Relaxed structures: CoCuRh4O8

In CoCuRh4O8, every Rh atom was replaced by Al, Cr, Ni or Ir. Each began in the structure of CoCuRh4O8, and the atoms and the lattice relaxed within its symmetry.

CoCuCr4O8 (F-43m), held on the lattice of CoCuRh4O8, spin-polarized, relaxed in PBEsol (Quantum ESPRESSO):
{"group": "F-43m", "cell": {"a": 8.455}, "sites": [["Co", "4c", 0.25, 0.25, 0.25], ["Cr", "16e", 0.1259, 0.1259, 0.8741], ["Cu", "4b", 0, 0, 0.5], ["O", "16e", 0.1133, 0.1133, 0.1133], ["O", "16e", 0.1401, 0.1401, 0.6401]]}
